Relaxed structures from a DFT study of C on Zn's site in ZnSe (F-43m)

They can include metastable forms and reference structures, such as a clean host or a free molecule. Learned potentials proposed many of the starting structures, and made any amorphous part.

A periodic cell (CSe64Zn63, charge -1, net moment 1 μB), relaxed in r2SCAN:
128
Lattice="-11.333 0 11.333 0 11.333 11.333 -11.333 11.333 0" pbc="T T T"
C -10.672 10.693 0.654
Zn -0.017 2.78 2.778
Zn -8.506 5.681 2.827
Zn -11.35 8.531 2.82
Se -4.246 4.249 4.252
Se -7.078 7.085 4.255
Se -9.911 9.913 4.261
Se -12.758 12.74 4.25
Zn -5.661 5.67 5.672
Zn -8.502 8.506 5.673
Zn -11.332 11.33 5.658
Zn -14.158 14.166 5.665
Se -7.083 4.25 7.085
Se -9.915 7.076 7.087
Se -4.245 7.09 7.09
Se -12.754 9.912 7.08
Se -7.077 9.915 7.09
Se -15.586 12.749 7.082
Se -9.917 12.75 7.081
Se -12.747 15.589 7.088
Zn -8.51 5.654 8.514
Zn -11.339 8.494 8.498
Zn -5.651 8.515 8.521
Zn -14.17 11.332 8.496
Zn -8.496 11.339 8.499
Zn -17.002 14.167 8.507
Zn -11.329 14.173 8.499
Zn -14.151 17.025 8.516
Se -9.935 4.23 9.901
Se -12.751 7.072 9.916
Se -7.083 7.078 9.921
Se -15.586 9.911 9.912
Se -9.918 9.914 9.915
Se -4.234 9.933 9.911
Se -18.414 12.741 9.909
Se -12.75 12.75 9.916
Se -7.081 12.75 9.919
Se -15.58 15.589 9.919
Se -9.916 15.591 9.918
Se -12.743 18.441 9.929
Zn -8.553 2.785 11.315
Zn -11.334 5.639 11.333
Zn -19.842 8.527 11.318
Zn -14.168 8.494 11.328
Zn -8.499 8.498 11.336
Zn -17.008 11.33 11.334
Zn -11.333 11.336 11.334
Zn -5.645 11.335 11.335
Zn -14.167 14.174 11.337
Zn -8.495 14.175 11.331
Zn -17.008 16.994 11.347
Zn -11.329 17.025 11.338
Zn -2.806 8.558 11.36
Se -12.765 4.228 12.732
Se -9.921 7.074 12.746
Se -12.751 9.914 12.748
Se -7.083 9.917 12.748
Se -21.291 12.643 12.701
Se -15.585 12.751 12.75
Se -4.246 12.768 12.738
Se -18.445 15.552 12.733
Se -12.748 15.59 12.75
Se -15.581 18.422 12.745
Se -15.578 7.074 12.751
Se -18.404 9.912 12.756
Se -9.916 12.753 12.75
Se -7.081 15.588 12.752
Se -9.913 18.427 12.753
Se -12.714 21.295 12.756
Zn -2.84 11.327 14.138
Zn -14.15 5.652 14.157
Zn -16.992 8.505 14.164
Zn -11.33 8.498 14.167
Zn -5.671 8.494 14.166
Zn -19.842 11.337 14.156
Zn -14.167 11.339 14.171
Zn -8.497 11.335 14.169
Zn -17.015 14.165 14.165
Zn -11.335 14.174 14.171
Zn -5.658 14.164 14.157
Zn -19.844 16.977 14.158
Zn -14.169 17.012 14.17
Se -12.744 7.078 15.585
Se -15.575 9.914 15.59
Se -9.918 9.916 15.585
Se -18.411 12.738 15.589
Se -12.748 12.75 15.586
Se -7.082 12.752 15.585
Se -21.268 15.55 15.554
Se -15.59 15.581 15.574
Se -9.915 15.589 15.585
Se -18.429 18.401 15.573
Se -12.745 18.412 15.587
Se -15.59 21.247 15.577
Zn -14.144 8.514 17.019
Zn -16.989 11.339 17.01
Zn -11.331 11.334 17.022
Zn -19.835 14.165 16.985
Zn -14.175 14.172 17.004
Zn -8.511 14.163 17.008
Zn -22.652 16.994 16.994
Zn -17.006 16.997 16.994
Zn -11.344 16.995 17.007
Zn -19.835 19.826 16.998
Zn -14.171 19.829 16.987
Zn -17.004 22.655 16.998
Se -12.753 9.931 18.436
Se -15.579 12.753 18.42
Se -9.931 12.768 18.422
Se -18.425 15.58 18.409
Se -12.757 15.578 18.417
Se -21.257 18.425 18.424
Se -15.591 18.415 18.409
Se -18.425 21.248 18.412
Zn -8.529 11.332 19.828
Zn -16.995 14.171 19.825
Zn -19.83 17.011 19.829
Zn -14.176 16.991 19.824
Zn -17.012 19.829 19.828
Zn -14.106 11.426 19.893
Zn -11.432 14.108 19.885
Zn -22.643 19.891 19.871
Se -15.582 15.578 21.242
Se -12.664 12.667 21.336
Se -18.411 18.409 21.253
Se -21.239 21.299 21.293
Zn -14.116 14.107 22.57
Zn -16.991 16.993 22.656

A periodic cell (CSe64Zn63, charge -1, net moment 1 μB), relaxed in r2SCAN:
128
Lattice="-11.333 0 11.333 0 11.333 11.333 -11.333 11.333 0" pbc="T T T"
Zn -2.741 2.728 0.031
Zn -14.16 11.284 2.884
Se -4.254 4.245 4.24
Se -7.089 7.081 4.243
Se -9.914 9.917 4.26
Se -12.749 12.758 4.263
Zn -5.667 5.668 5.657
Zn -14.172 8.476 5.694
Zn -8.511 8.504 5.665
Zn -11.338 11.331 5.662
Zn -5.677 11.33 5.658
Zn -14.162 14.167 5.667
Zn -8.491 14.171 5.678
Se -7.084 4.251 7.074
Se -9.92 7.073 7.09
Se -4.253 7.084 7.075
Se -12.752 9.909 7.096
Se -7.085 9.911 7.089
Se -15.587 12.749 7.087
Se -9.918 12.748 7.094
Se -12.753 15.587 7.089
Zn -8.487 0.04 8.492
Zn -11.28 2.801 8.52
Zn -5.668 2.84 8.506
Zn -8.498 5.663 8.508
Zn -2.83 5.684 8.508
Zn -17.011 8.491 8.518
Zn -11.336 8.492 8.505
Zn -5.663 8.504 8.509
Zn -14.171 11.333 8.501
Zn -8.5 11.334 8.503
Zn -11.333 14.172 8.502
Zn -5.646 14.158 8.513
Se -9.89 4.238 9.931
Se -12.749 7.068 9.922
Se -7.079 7.079 9.925
Se -15.583 9.912 9.921
Se -9.918 9.91 9.922
Se -4.248 9.909 9.923
Se -12.751 12.748 9.92
Se -7.081 12.745 9.924
Se -18.416 12.774 9.928
Se -15.582 15.59 9.92
Se -9.919 15.586 9.923
Se -12.755 18.431 9.92
C -0.636 10.679 10.533
Zn -11.329 5.642 11.332
Zn -14.165 8.495 11.33
Zn -8.498 8.494 11.339
Zn -17.016 11.335 11.328
Zn -11.334 11.333 11.332
Zn -5.656 11.325 11.335
Zn -14.169 14.173 11.335
Zn -8.502 14.167 11.329
Zn -11.344 17.019 11.328
Zn -8.599 19.93 11.33
Zn -19.88 14.113 11.437
Zn -16.998 17.001 11.355
Zn -14.119 19.888 11.384
Se -15.59 7.073 12.733
Se -18.442 9.936 12.747
Se -12.749 9.912 12.748
Se -21.33 12.664 12.668
Se -9.918 12.747 12.749
Se -15.585 12.751 12.748
Se -7.089 15.586 12.742
Se -12.724 4.219 12.756
Se -9.912 7.072 12.752
Se -7.081 9.908 12.755
Se -4.238 12.72 12.769
Se -18.411 15.58 12.764
Se -12.753 15.587 12.752
Se -15.579 18.416 12.756
Se -9.948 18.444 12.751
Se -12.767 21.275 12.802
Zn -14.166 5.641 14.136
Zn -17.027 8.501 14.134
Zn -19.902 11.414 14.124
Zn -22.579 14.091 14.126
Zn -5.662 14.164 14.147
Zn -8.516 17.026 14.14
Zn -11.33 8.49 14.161
Zn -14.171 11.336 14.161
Zn -8.497 11.329 14.163
Zn -17.001 14.168 14.183
Zn -11.337 14.171 14.162
Zn -19.828 16.989 14.181
Zn -14.173 17.007 14.176
Zn -16.994 19.82 14.172
Zn -11.392 19.87 14.183
Se -12.751 7.061 15.56
Se -15.599 9.911 15.559
Se -9.912 9.907 15.575
Se -7.075 12.742 15.572
Se -18.424 12.75 15.587
Se -12.751 12.751 15.578
Se -21.245 15.57 15.588
Se -15.576 15.578 15.601
Se -9.92 15.592 15.569
Se -18.414 18.41 15.598
Se -12.759 18.393 15.616
Se -15.605 21.22 15.627
Zn -14.176 8.488 16.961
Zn -11.337 11.324 16.986
Zn -14.163 14.161 17.017
Zn -8.49 14.179 16.968
Zn -22.662 16.989 16.991
Zn -16.999 16.994 17.014
Zn -11.342 16.981 17.019
Zn -19.835 19.829 17.008
Zn -17.008 22.657 17.013
Se -12.764 9.899 18.366
Se -15.586 12.733 18.414
Se -9.899 12.754 18.371
Se -12.731 15.548 18.449
Se -18.408 15.582 18.446
Se -21.252 18.407 18.412
Se -18.422 21.245 18.431
Se -15.586 18.391 18.455
Zn -11.344 8.516 19.82
Zn -14.149 11.314 19.828
Zn -19.833 17.013 19.843
Zn -14.164 16.961 19.857
Se -12.632 12.611 21.238
Se -21.346 21.362 21.188
Se -15.538 15.522 21.292
Se -18.458 18.45 21.281
Zn -17.004 16.991 22.643

A periodic cell (CSe27Zn26, charge -1, net moment 1 μB), relaxed in r2SCAN:
54
Lattice="-8.4998 0 8.4998 0 8.4998 8.4998 -8.4998 8.4998 0" pbc="T T T"
C -0.715 1.188 0.73
Zn -5.79 8.435 2.759
Se -4.237 4.234 4.226
Se -7.136 7.011 4.21
Se -9.911 9.871 4.196
Zn -5.637 5.692 5.625
Zn -8.507 8.486 5.63
Zn -11.308 11.294 5.62
Zn -8.405 2.786 5.683
Zn -5.647 11.289 5.653
Zn -2.772 8.409 5.781
Se -9.928 7.058 7.049
Se -12.744 9.866 7.017
Se -7.062 4.286 7.056
Se -4.221 6.999 7.138
Se -7.071 9.854 7.07
Se -9.9 12.68 7.05
Zn -5.678 2.796 8.391
Zn -11.243 2.811 8.544
Zn -8.494 5.706 8.491
Zn -11.348 8.487 8.473
Zn -5.634 8.482 8.505
Zn -8.488 11.297 8.484
Zn -11.301 14.03 8.579
Se -15.744 9.899 9.708
Se -9.932 4.353 9.932
Se -12.795 7.073 9.874
Se -7.051 7.053 9.929
Se -9.908 9.86 9.906
Se -4.198 9.866 9.912
Se -12.792 12.598 9.92
Se -7.056 12.689 9.895
Se -9.87 15.423 9.853
Zn -11.197 16.886 11.194
Zn -8.546 2.833 11.258
Zn -11.363 5.747 11.347
Zn -8.479 8.485 11.343
Zn -5.635 11.293 11.297
Zn -14.146 14.097 11.339
Zn -8.579 14.051 11.291
Zn -11.351 11.232 11.358
Se -7.024 9.866 12.741
Se -15.581 12.683 12.737
Se -12.696 15.52 12.695
Se -9.878 7.063 12.785
Se -12.763 9.786 12.768
Se -9.914 12.607 12.79
Zn -11.339 14.099 14.141
Zn -16.901 14.159 14.215
Zn -14.164 16.833 14.156
Se -12.72 12.676 15.585
Se -15.608 15.605 15.612
Se -9.702 9.863 15.746
Zn -14.209 14.152 16.89

A periodic cell (CSe64Zn63, charge -1, net moment 1 μB), relaxed in r2SCAN:
128
Lattice="-11.333 0 11.333 0 11.333 11.333 -11.333 11.333 0" pbc="T T T"
C -0.708 1.268 0.718
Zn -8.639 11.277 2.738
Zn -5.635 2.826 2.819
Se -4.247 4.272 4.243
Se -7.09 7.1 4.242
Se -9.977 9.882 4.218
Se -12.751 12.751 4.217
Zn -2.824 2.826 5.632
Zn -8.514 8.533 5.638
Zn -11.349 11.345 5.634
Zn -8.486 2.824 5.664
Zn -5.663 5.696 5.658
Se -7.077 4.266 7.071
Se -9.92 7.099 7.064
Se -4.247 7.097 7.086
Se -12.76 9.919 7.065
Se -7.086 9.922 7.082
Se -15.581 12.749 7.057
Se -9.921 12.742 7.072
Se -12.752 15.575 7.066
Zn -11.255 2.831 8.525
Zn -5.668 2.826 8.478
Zn -8.481 5.71 8.472
Zn -11.338 8.518 8.482
Zn -5.648 8.527 8.51
Zn -14.174 11.336 8.485
Zn -8.499 11.346 8.498
Zn -11.333 14.168 8.489
Zn -5.641 14.16 8.519
Zn -14.153 17.004 8.497
Zn -2.744 11.267 8.638
Se -9.904 4.323 9.901
Se -12.76 7.107 9.9
Se -7.071 7.093 9.918
Se -15.599 9.924 9.904
Se -9.914 9.919 9.914
Se -18.426 12.739 9.872
Se -12.753 12.746 9.911
Se -7.073 12.74 9.923
Se -15.588 15.574 9.903
Se -9.913 15.568 9.913
Se -12.739 18.396 9.9
Se -4.225 9.873 9.975
Zn -8.521 2.837 11.25
Zn -11.336 5.724 11.336
Zn -14.181 8.519 11.326
Zn -8.484 8.518 11.336
Zn -17.031 11.345 11.319
Zn -11.333 11.339 11.332
Zn -5.636 11.341 11.348
Zn -14.173 14.167 11.33
Zn -8.491 14.167 11.332
Zn -17.023 16.964 11.334
Zn -11.331 17.006 11.329
Zn -14.102 2.856 11.385
Zn -14.129 19.758 11.425
Se -21.409 12.784 12.565
Se -15.617 7.126 12.747
Se -18.458 9.918 12.71
Se -15.594 12.743 12.743
Se -4.218 12.748 12.749
Se -18.453 15.54 12.736
Se -12.751 15.568 12.75
Se -7.069 15.576 12.75
Se -9.901 18.398 12.736
Se -12.69 21.165 12.68
Se -12.773 4.382 12.773
Se -9.901 7.107 12.761
Se -12.752 9.92 12.751
Se -7.066 9.917 12.761
Se -9.912 12.745 12.754
Se -15.62 18.344 12.772
Zn -14.034 22.599 14.032
Zn -11.385 2.87 14.113
Zn -8.501 17.004 14.149
Zn -11.426 19.766 14.121
Zn -14.196 5.756 14.191
Zn -11.329 8.518 14.18
Zn -17.039 8.552 14.156
Zn -14.171 11.343 14.168
Zn -8.487 11.334 14.174
Zn -17.035 14.136 14.164
Zn -11.333 14.166 14.171
Zn -19.838 16.986 14.165
Zn -14.188 16.952 14.19
Zn -16.978 19.824 14.18
Se -18.495 12.704 15.527
Se -15.546 21.252 15.546
Se -12.751 7.125 15.615
Se -15.592 9.937 15.591
Se -9.905 9.921 15.599
Se -12.745 12.741 15.593
Se -7.058 12.749 15.579
Se -15.605 15.519 15.608
Se -21.268 15.583 15.575
Se -9.906 15.574 15.586
Se -12.771 18.348 15.617
Se -18.411 18.392 15.579
Zn -11.328 5.676 17.004
Zn -14.16 8.55 17.037
Zn -11.324 11.342 17.029
Zn -17.007 11.362 17.006
Zn -14.164 14.133 17.037
Zn -19.847 14.162 16.977
Zn -17.002 16.978 17.004
Zn -11.336 16.964 17.02
Zn -19.823 19.812 17.005
Zn -14.179 19.824 16.977
Zn -16.969 22.637 16.966
Se -9.876 12.738 18.423
Se -18.408 15.541 18.413
Se -21.24 18.405 18.422
Se -15.576 18.392 18.412
Se -18.392 21.233 18.392
Se -12.712 9.914 18.457
Se -15.526 12.701 18.497
Se -12.735 15.538 18.454
Zn -19.823 16.985 19.823
Zn -14.166 16.983 19.838
Zn -17.003 19.812 19.821
Zn -22.571 19.869 19.91
Zn -19.864 22.548 19.859
Se -18.42 18.404 21.239
Se -15.568 15.578 21.272
Se -21.315 21.336 21.316
Se -12.559 12.767 21.411
Zn -19.908 19.869 22.568
Zn -17.002 17.006 22.658

A periodic cell (CSe27Zn26, charge +2), relaxed in HSE06:
54
Lattice="-8.4998 0 8.4998 0 8.4998 8.4998 -8.4998 8.4998 0" pbc="T T T"
Zn -2.834 2.839 0.082
Zn -5.669 5.672 0.08
Zn -2.84 0.095 2.84
Zn -5.66 2.843 2.837
Zn -0.083 2.842 2.839
Zn -8.424 5.678 2.825
Zn -2.842 5.662 2.842
Zn -5.67 8.432 2.83
Se -4.248 4.241 4.252
Se -7.085 7.087 4.268
Se -9.9 9.904 4.276
Zn -5.66 0.098 5.66
Zn -8.416 2.846 5.656
Zn -2.837 2.841 5.663
Zn -11.334 5.677 5.667
Zn -5.657 5.662 5.657
Zn -0.081 5.674 5.671
Zn -2.828 8.431 5.671
Zn -8.493 8.497 5.704
Zn -5.67 11.339 5.67
Se -7.091 4.267 7.092
Se -9.92 7.076 7.081
Se -4.267 7.089 7.087
Se -12.725 9.904 7.099
Se -7.078 9.918 7.08
Se -9.905 12.723 7.093
Zn -5.663 2.84 8.416
Zn -2.832 5.67 8.417
Zn -8.5 5.706 8.5
Zn -11.296 8.497 8.506
Zn -5.703 8.498 8.496
Zn -8.498 11.3 8.502
C -8.497 16.986 8.5
Se -15.815 9.676 9.685
Se -9.687 15.809 9.687
Se -9.907 4.267 9.909
Se -12.731 7.088 9.915
Se -7.079 7.076 9.921
Se -9.92 9.918 9.922
Se -4.271 9.905 9.903
Se -7.09 12.726 9.911
Se -12.747 12.751 9.905
Zn -5.668 5.675 11.332
Zn -8.505 8.498 11.296
Zn -11.332 11.338 11.328
Se -9.911 7.088 12.732
Se -7.096 9.906 12.726
Se -9.907 12.754 12.744
Se -12.748 9.905 12.752
Se -15.595 12.752 12.756
Se -12.75 15.595 12.751
Se -12.751 12.751 15.595
Se -9.682 9.68 15.817
Se -15.809 15.807 15.816

A periodic cell (CSe27Zn26, charge +1, net moment 1 μB), relaxed in HSE06:
54
Lattice="-8.4998 0 8.4998 0 8.4998 8.4998 -8.4998 8.4998 0" pbc="T T T"
Zn -2.864 2.828 0.067
C -0.332 0.271 0.3
Zn -2.883 0.093 2.844
Zn -0.109 2.832 2.827
Zn -8.415 5.679 2.787
Zn -2.882 5.695 2.841
Zn -5.709 8.385 2.778
Se -4.285 4.249 4.247
Se -7.121 7.092 4.268
Se -9.961 9.932 4.287
Zn -8.398 2.807 5.645
Zn -5.687 5.661 5.65
Zn -2.884 2.86 5.696
Zn -2.821 8.382 5.662
Zn -8.544 8.516 5.689
Se -12.78 9.85 7.039
Se -9.889 12.755 7.044
Se -7.126 4.268 7.086
Se -9.947 7.06 7.059
Se -4.304 7.094 7.083
Se -7.098 9.919 7.06
Zn -5.683 2.809 8.359
Zn -2.824 5.68 8.373
Zn -8.548 5.694 8.51
Zn -11.354 8.484 8.485
Zn -5.729 8.518 8.506
Zn -8.524 11.326 8.485
Se -15.924 9.737 9.733
Se -12.731 12.703 9.839
Se -9.8 15.89 9.764
Se -9.96 4.272 9.92
Se -12.786 7.036 9.854
Se -7.096 7.06 9.911
Se -9.919 9.88 9.884
Se -4.323 9.932 9.923
Se -7.082 12.754 9.851
Zn -5.654 5.623 11.264
Zn -8.523 8.485 11.317
Zn -11.329 11.296 11.291
Zn -5.735 11.36 11.344
Se -9.891 7.033 12.747
Se -12.739 9.836 12.699
Se -7.074 9.85 12.744
Se -15.549 12.653 12.652
Se -9.877 12.705 12.697
Se -12.694 15.513 12.658
Zn -14.153 11.275 14.113
Zn -16.882 14.136 14.124
Zn -11.306 14.122 14.118
Zn -14.167 16.852 14.129
Se -12.691 12.652 15.514
Se -15.591 15.557 15.553
Se -9.765 9.731 15.89
Zn -14.164 14.136 16.845

A periodic cell (CSe27Zn26), relaxed in HSE06:
54
Lattice="-8.4998 0 8.4998 0 8.4998 8.4998 -8.4998 8.4998 0" pbc="T T T"
Zn -2.793 2.799 0.036
Zn -0.024 2.809 2.8
Zn -5.68 2.875 2.818
Zn -5.718 8.499 2.781
Se -4.25 4.264 4.249
Se -7.103 7.09 4.242
Se -9.928 9.92 4.255
Zn -14.147 8.498 5.649
Zn -8.464 2.798 5.707
Zn -2.819 2.87 5.673
Zn -5.664 5.696 5.655
Zn -8.504 8.518 5.669
Zn -2.777 8.485 5.723
Se -7.08 4.268 7.083
Se -9.919 7.085 7.078
Se -4.249 7.086 7.1
Se -12.738 9.924 7.069
Se -7.085 9.925 7.085
Se -9.907 12.785 7.093
Zn -5.696 2.811 8.473
Zn -8.5 5.69 8.497
Zn -11.327 8.518 8.492
Zn -5.674 8.517 8.502
Zn -8.502 11.352 8.498
Zn -11.329 14.191 8.539
C -8.487 16.956 8.509
Se -15.737 9.82 9.755
Se -9.914 4.267 9.918
Se -12.753 7.091 9.899
Se -7.079 7.085 9.92
Se -9.915 9.924 9.916
Se -4.261 9.92 9.93
Se -12.771 12.716 9.914
Se -7.098 12.786 9.904
Se -9.923 15.672 9.903
Zn -11.342 5.694 11.336
Zn -8.497 8.517 11.325
Zn -11.344 11.329 11.349
Zn -14.173 14.153 11.328
Zn -8.549 14.199 11.318
Zn -2.856 8.494 11.352
Se -7.068 9.92 12.738
Se -15.586 12.717 12.731
Se -9.899 7.086 12.751
Se -12.743 9.873 12.756
Se -9.905 12.71 12.779
Se -12.751 15.55 12.754
Zn -14.151 11.33 14.156
Zn -11.329 14.146 14.173
Zn -16.96 14.195 14.176
Se -12.723 12.711 15.597
Se -15.594 15.677 15.587
Se -9.739 9.788 15.764
Zn -14.18 14.198 16.959

A periodic cell (CSe27Zn26, charge -1, net moment 1 μB), relaxed in HSE06:
54
Lattice="-8.4998 0 8.4998 0 8.4998 8.4998 -8.4998 8.4998 0" pbc="T T T"
Zn -2.838 2.774 0.074
Se -4.26 4.276 4.215
Se -7.107 7.124 4.159
Se -9.964 9.894 4.177
Zn -2.891 2.793 5.616
Zn -5.574 5.849 5.587
Zn -8.522 8.541 5.612
Zn -5.66 11.264 5.61
Zn -8.45 14.012 5.597
Zn -8.201 2.807 5.925
Zn -6.511 0.397 6.442
Se -9.936 7.104 7.032
Se -9.956 12.669 7.043
Se -6.915 4.488 7.112
Se -4.138 7.133 7.099
Se -12.849 9.942 7.086
Se -7.073 9.878 7.066
C -8.031 1.402 7.616
Zn -11.376 8.53 8.43
Zn -5.673 14.011 8.404
Zn -5.506 3.05 8.537
Zn -8.48 5.791 8.478
Zn -5.632 8.516 8.509
Zn -8.503 11.318 8.477
Zn -11.165 14.229 8.561
Se -15.784 10.076 9.474
Se -9.949 4.327 9.838
Se -12.79 7.036 9.793
Se -7.023 7.08 9.947
Se -9.922 9.877 9.893
Se -7.082 12.664 9.943
Se -4.224 9.846 9.995
Se -12.607 12.818 10.014
Se -9.791 15.599 9.963
Zn -14.222 8.442 11.148
Zn -8.617 2.826 11.204
Zn -11.372 5.707 11.289
Zn -8.481 8.501 11.317
Zn -5.66 11.279 11.349
Zn -11.232 11.325 11.397
Zn -8.582 14.066 11.351
Zn -14.069 14.21 11.432
Zn -11.357 16.734 11.384
Se -15.57 12.608 12.617
Se -9.864 7.015 12.709
Se -12.753 9.832 12.655
Se -7.081 9.878 12.761
Se -9.806 12.599 12.941
Se -12.836 15.622 12.925
Zn -11.225 8.47 14.099
Zn -11.353 14.136 14.087
Se -12.691 12.603 15.541
Se -15.764 15.289 15.706
Se -9.894 9.513 16.06

A periodic cell (CSe27Zn26, charge -2), relaxed in HSE06:
54
Lattice="-8.4998 0 8.4998 0 8.4998 8.4998 -8.4998 8.4998 0" pbc="T T T"
Se -7.085 7.161 4.114
Se -4.246 4.28 4.195
Se -9.96 9.907 4.17
Zn -5.509 5.935 5.532
Zn -2.914 2.777 5.623
Zn -8.513 8.539 5.594
Zn -8.471 13.992 5.582
Zn -8.178 2.93 6.111
Zn -6.677 0.401 6.554
Se -9.934 7.117 7.03
Se -9.97 12.652 7.047
Se -6.806 4.647 7.12
Se -4.105 7.163 7.1
Se -12.887 9.925 7.068
Se -7.067 9.873 7.065
C -8.094 1.51 7.554
Zn -11.394 8.544 8.421
Zn -5.648 13.96 8.406
Zn -5.49 3.092 8.502
Zn -8.469 5.807 8.488
Zn -5.625 8.502 8.519
Zn -2.785 11.117 8.453
Zn -8.502 11.312 8.485
Zn -11.153 14.243 8.566
Se -15.802 10.174 9.423
Se -9.979 4.297 9.757
Se -12.812 7.042 9.777
Se -9.924 9.872 9.902
Se -7.032 7.099 9.979
Se -4.221 9.833 10.007
Se -7.07 12.636 9.964
Se -12.587 12.818 10.024
Se -9.772 15.535 10.04
Zn -14.35 8.539 10.968
Zn -8.626 2.853 11.168
Zn -11.364 5.699 11.239
Zn -8.459 8.539 11.37
Zn -5.668 11.235 11.381
Zn -11.232 11.314 11.43
Zn -8.561 14.012 11.418
Zn -14.066 14.206 11.433
Zn -11.357 16.724 11.396
Se -12.772 9.796 12.615
Se -15.576 12.599 12.606
Se -9.875 7.007 12.691
Se -7.106 9.923 12.823
Se -12.838 15.613 12.936
Se -9.793 12.57 13.005
Zn -11.172 8.534 14.116
Zn -14.141 11.244 14.08
Zn -11.354 14.125 14.094
Se -12.676 12.563 15.536
Se -15.744 15.197 15.695
Se -9.9 9.289 16.122

A periodic cell (CSe27Zn26, charge -3, net moment 1 μB), relaxed in HSE06:
54
Lattice="-8.4998 0 8.4998 0 8.4998 8.4998 -8.4998 8.4998 0" pbc="T T T"
Zn -6.019 8.667 3.017
Se -4.284 4.279 4.244
Se -9.958 9.9 4.242
Se -7.19 6.982 4.366
Zn -2.795 2.859 5.588
Zn -5.676 5.694 5.708
Zn -8.601 8.484 5.687
Se -12.684 9.931 6.921
Se -7.143 4.338 7.077
Se -10.028 7.087 7.139
Se -4.254 7.094 7.123
Se -7.134 9.914 7.083
Se -9.956 12.775 7.075
Zn -5.558 2.976 8.361
Zn -8.58 5.682 8.53
Zn -11.527 8.525 8.538
Zn -5.694 8.524 8.516
Zn -8.553 11.364 8.497
Zn -11.253 14.274 8.601
Se -15.232 9.547 8.822
Se -9.974 4.235 9.931
Se -7.133 7.099 9.94
Se -9.982 9.913 9.911
Se -12.736 12.788 9.916
Se -7.142 12.766 9.932
Se -9.821 15.692 9.882
Se -12.914 7.146 9.994
Se -4.286 9.921 9.953
C -15.783 9.792 10.595
Zn -16.993 11.154 11.155
Zn -11.417 5.731 11.263
Zn -8.64 14.197 11.335
Zn -11.308 16.93 11.303
Zn -5.72 5.642 11.351
Zn -8.566 8.524 11.377
Zn -11.399 11.322 11.368
Zn -5.729 11.352 11.35
Se -15.649 12.678 12.67
Se -12.783 15.557 12.735
Se -9.981 7.076 12.756
Se -12.764 9.887 12.8
Se -7.129 9.925 12.788
Se -9.958 12.699 12.802
Zn -14.199 11.366 14.134
Zn -16.963 14.127 14.1
Zn -11.397 14.14 14.181
Zn -14.238 16.927 14.209
Zn -11.288 8.595 14.26
Zn -8.591 11.26 14.321
Se -15.69 15.528 15.506
Se -12.814 12.742 15.62
Se -9.869 9.81 15.747
Zn -11.332 11.29 16.934
Zn -14.264 14.271 16.956

A periodic cell (CSe27Zn26, charge -4), relaxed in HSE06:
54
Lattice="-8.4998 0 8.4998 0 8.4998 8.4998 -8.4998 8.4998 0" pbc="T T T"
Zn -10.163 8.916 2.112
Zn -5.782 8.522 2.848
Zn -2.985 5.799 2.929
Se -4.306 4.246 4.311
Se -7.125 7.027 4.278
Se -9.926 9.961 4.351
Zn -5.718 11.291 5.599
Zn -8.471 14.063 5.604
Zn -8.525 8.517 5.67
Zn -11.4 11.268 5.703
Zn -5.693 5.683 5.825
Se -7.18 4.156 7.013
Se -9.954 7.048 7.04
Se -4.129 7.143 6.999
Se -12.813 9.802 7.014
Se -7.046 9.864 7.126
Se -9.943 12.67 7.067
Se -9.478 1.537 7.973
Zn -5.81 2.689 8.438
Zn -8.492 5.636 8.438
Zn -5.773 14.171 8.398
Zn -11.362 2.928 8.506
Zn -2.941 5.614 8.476
Zn -11.374 8.466 8.474
Zn -5.484 8.481 8.509
Zn -8.509 11.307 8.51
Se -15.457 9.308 9.434
Se -9.794 15.25 9.745
C -8.692 1.565 9.813
Se -7.037 7.052 9.845
Se -12.863 12.628 9.836
Se -10.132 4.552 9.901
Se -12.847 7.079 9.887
Se -9.943 9.86 9.923
Se -7.014 12.64 9.937
Se -4.079 9.849 9.981
Zn -8.695 2.997 11.138
Zn -8.463 8.422 11.314
Zn -11.423 11.326 11.331
Zn -8.528 14.06 11.34
Zn -14.127 14.151 11.341
Zn -5.582 11.209 11.351
Se -15.622 12.656 12.612
Se -12.662 15.598 12.577
Se -9.901 7.041 12.749
Se -12.809 9.85 12.735
Se -7.064 9.832 12.742
Se -9.941 12.667 12.761
Zn -11.416 14.17 14.046
Zn -10.714 9.046 14.102
Zn -8.952 10.825 14.137
Zn -14.183 16.731 14.069
Se -12.793 12.72 15.513
Se -15.681 15.502 15.489

A periodic cell (CSe27Zn26, charge +2), relaxed in DD-RSH-CAM:
54
Lattice="-8.4998 0 8.4998 0 8.4998 8.4998 -8.4998 8.4998 0" pbc="T T T"
Zn -2.831 2.834 0.079
Zn -5.675 5.678 0.082
Zn -2.837 0.095 2.837
Zn -5.658 2.842 2.84
Zn -0.082 2.837 2.836
Zn -8.419 5.681 2.822
Zn -2.842 5.657 2.844
Zn -5.678 8.431 2.823
Se -4.247 4.241 4.252
Se -7.084 7.088 4.274
Se -9.901 9.904 4.28
Zn -5.663 0.095 5.663
Zn -8.421 2.84 5.662
Zn -2.839 2.841 5.662
Zn -11.332 5.677 5.669
Zn -5.655 5.657 5.657
Zn -0.081 5.676 5.674
Zn -2.823 8.433 5.676
Zn -8.493 8.497 5.705
Zn -5.67 11.336 5.672
Se -7.094 4.27 7.092
Se -9.919 7.077 7.08
Se -4.27 7.091 7.085
Se -12.721 9.904 7.099
Se -7.077 9.918 7.08
Se -9.906 12.72 7.093
Zn -5.666 2.837 8.416
Zn -2.829 5.674 8.416
Zn -8.5 5.706 8.5
Zn -11.295 8.496 8.506
Zn -5.703 8.498 8.495
Zn -8.498 11.297 8.501
C -8.496 16.981 8.505
Se -15.832 9.671 9.665
Se -9.678 15.826 9.674
Se -9.907 4.269 9.907
Se -12.726 7.089 9.916
Se -7.079 7.078 9.92
Se -9.92 9.918 9.922
Se -4.275 9.906 9.902
Se -7.09 12.721 9.91
Se -12.747 12.752 9.905
Zn -5.669 5.677 11.331
Zn -8.505 8.498 11.296
Zn -11.33 11.336 11.328
Se -9.913 7.09 12.729
Se -12.75 9.903 12.749
Se -7.098 9.907 12.723
Se -9.904 12.757 12.743
Se -15.594 12.752 12.755
Se -12.749 15.597 12.751
Se -12.753 12.753 15.599
Se -9.66 9.665 15.837
Se -15.824 15.828 15.824
